Relaxed structures: In2GaAlAs4

In In2GaAlAs4, every As atom was replaced by N, P or Sb. Each began in the structure of In2GaAlAs4, and the atoms and the lattice relaxed within its symmetry.

In2GaAlN4 (Cm), relaxed in PBE (VASP):
{"group": "Cm", "cell": {"a": 11.121, "b": 3.346, "c": 5.862, "beta": 99.89}, "sites": [["Al", "2a", 0.3083, 0, 0.4336], ["Ga", "2a", 0.0664, 0.5, 0.1964], ["In", "2a", 0.0586, 0, 0.676], ["In", "2a", 0.3158, 0.5, 0.949], ["N", "2a", 0.0146, 0, 0.0229], ["N", "2a", 0.2479, 0.5, 0.2802], ["N", "2a", 0.2566, 0, 0.7249], ["N", "2a", 0.4818, 0, 0.467]]}
